Relaxed structures: RbSmTe2

Films of RbSmTe2 with (11-20) faces were cut to different thicknesses. Each has the bulk's composition, and bare surfaces. Indices refer to the conventional cell of the ordered crystal (R-3m). The in-plane lattice was held at the bulk's, and all atoms relaxed.

RbSmTe2 (R-3m), spin-polarized, relaxed in PBEsol (VASP):
{"group": "R-3m", "cell": {"a": 4.59, "c": 24.986}, "sites": [["Rb", "3a", 0, 0, 0], ["Sm", "3b", 0, 0, 0.5], ["Te", "6c", 0, 0, 0.2339]]}

The (11-20) surface of RbSmTe2 (R-3m), 4.6 Å film, spin-polarized, relaxed in PBEsol (VASP):
8
Lattice="8.7412 -0.0004 0 -2.4098 7.576 0 0 0 15.2943" pbc="T T F"
Rb -1.205 3.788 6.34
Te 1.954 1.646 6.378
Te 4.378 5.929 6.378
Sm 4.371 0 7.197
Sm 3.166 3.788 8.097
Te 5.583 2.141 8.916
Te 0.749 5.434 8.916
Rb 0 0 8.954
